Relaxed structures: V6Mo2Mn

Films of V6Mo2Mn with (001) faces were cut to different thicknesses. Each has the bulk's composition, and bare surfaces. Indices refer to the conventional cell of the ordered crystal (C2/m). The in-plane lattice was held at the bulk's, and all atoms relaxed.

V6Mo2Mn (C2/m), relaxed in PBEsol:
{"group": "C2/m", "cell": {"a": 8.781, "b": 4.261, "c": 7.657, "beta": 124.72}, "sites": [["Mn", "2a", 0, 0, 0], ["Mo", "4i", 0.167, 0.5, 0.223], ["V", "4i", 0.0034, 0, 0.673], ["V", "4i", 0.1633, 0.5, 0.5517], ["V", "4i", 0.1707, 0.5, 0.8921]]}

The (001) surface of V6Mo2Mn (C2/m), 6.3 Å film, relaxed in r2SCAN:
9
Lattice="4.8942 -0.0247 0 -1.8849 3.8846 0 0 0 18.6431" pbc="T T F"
V 2.913 1.414 6.667
V 0.309 2.549 7.359
Mo 2.558 3.641 7.843
V 1.798 0.872 8.638
Mn -0.917 1.955 9.322
V 1.263 3.012 10.005
Mo 0.502 0.244 10.8
V 2.752 1.335 11.284
V 0.147 2.471 11.976

The (001) surface of V6Mo2Mn (C2/m), 6.3 Å film, relaxed in PBEsol:
9
Lattice="4.8801 -0.0001 0 -1.8602 3.8336 0 0 0 18.6431" pbc="T T F"
V 2.924 1.419 6.697
V 0.315 2.521 7.366
Mo 2.567 3.614 7.861
V 1.791 0.869 8.641
Mn -0.905 1.929 9.322
V 1.28 2.989 10.002
Mo 0.504 0.244 10.782
V 2.756 1.337 11.278
V 0.147 2.439 11.947

The (001) surface of V6Mo2Mn (C2/m), 12.6 Å film, relaxed in r2SCAN:
18
Lattice="4.8942 -0.0247 0 -1.8849 3.8846 0 0 0 24.9377" pbc="T T F"
V 2.896 1.405 6.638
V 0.287 2.539 7.361
Mo 2.536 3.63 7.824
V 1.791 0.869 8.602
Mn -0.93 1.948 9.286
V 1.247 3.005 9.975
Mo 0.453 0.22 10.706
V 2.668 1.295 11.383
V -0.009 2.395 12.142
V 2.152 3.444 12.796
V 1.36 0.66 13.555
Mo 3.576 1.735 14.232
V 0.896 2.835 14.963
Mn 0.065 0.031 15.651
V 2.238 1.086 16.335
Mo -0.392 2.209 17.114
V 1.857 3.301 17.577
V 1.132 0.549 18.3

The (001) surface of V6Mo2Mn (C2/m), 12.6 Å film, relaxed in PBEsol:
18
Lattice="4.8801 -0.0001 0 -1.8602 3.8336 0 0 0 24.9377" pbc="T T F"
V 2.924 1.419 6.689
V 0.303 2.515 7.385
Mo 2.557 3.609 7.866
V 1.79 0.869 8.631
Mn -0.914 1.925 9.309
V 1.272 2.985 9.998
Mo 0.462 0.224 10.72
V 2.673 1.297 11.396
V 0.005 2.371 12.142
V 2.161 3.417 12.796
V 1.353 0.657 13.542
Mo 3.565 1.73 14.218
V 0.895 2.802 14.94
Mn 0.061 0.029 15.628
V 2.236 1.085 16.307
Mo -0.39 2.179 17.072
V 1.863 3.272 17.552
V 1.103 0.535 18.249

The (001) surface of V6Mo2Mn (C2/m), 18.9 Å film, relaxed in r2SCAN:
27
Lattice="4.8942 -0.0247 0 -1.8849 3.8846 0 0 0 31.2323" pbc="T T F"
V 2.899 1.407 6.621
V 0.284 2.537 7.339
Mo 2.53 3.627 7.806
V 1.785 0.866 8.582
Mn -0.934 1.947 9.266
V 1.247 3.005 9.954
Mo 0.446 0.216 10.686
V 2.652 1.287 11.36
V -0.021 2.39 12.12
V 2.143 3.439 12.773
V 1.349 0.654 13.551
Mo 3.559 1.727 14.206
V 0.892 2.832 14.933
Mn 0.051 0.025 15.616
V 2.22 1.077 16.299
Mo -0.447 2.183 17.026
V 1.763 3.255 17.681
V 0.969 0.47 18.459
V 3.132 1.52 19.112
V 0.46 2.623 19.873
Mo 2.666 3.693 20.547
V 1.865 0.905 21.278
Mn -0.849 1.988 21.966
V 1.326 3.043 22.65
Mo 0.582 0.282 23.426
V 2.828 1.372 23.893
V 0.213 2.503 24.612

The (001) surface of V6Mo2Mn (C2/m), 18.9 Å film, relaxed in PBEsol:
27
Lattice="4.8801 -0.0001 0 -1.8602 3.8336 0 0 0 31.2323" pbc="T T F"
V 2.937 1.425 6.695
V 0.305 2.516 7.388
Mo 2.554 3.608 7.872
V 1.789 0.868 8.633
Mn -0.914 1.925 9.314
V 1.273 2.986 10
Mo 0.459 0.223 10.724
V 2.662 1.292 11.396
V -0.002 2.367 12.143
V 2.16 3.416 12.798
V 1.351 0.656 13.559
Mo 3.557 1.726 14.215
V 0.897 2.803 14.935
Mn 0.051 0.025 15.616
V 2.225 1.08 16.297
Mo -0.435 2.157 17.017
V 1.771 3.227 17.673
V 0.963 0.467 18.434
V 3.124 1.516 19.089
V 0.46 2.591 19.836
Mo 2.663 3.661 20.508
V 1.849 0.897 21.232
Mn -0.844 1.959 21.918
V 1.333 3.015 22.599
Mo 0.568 0.276 23.36
V 2.818 1.367 23.844
V 0.185 2.458 24.538
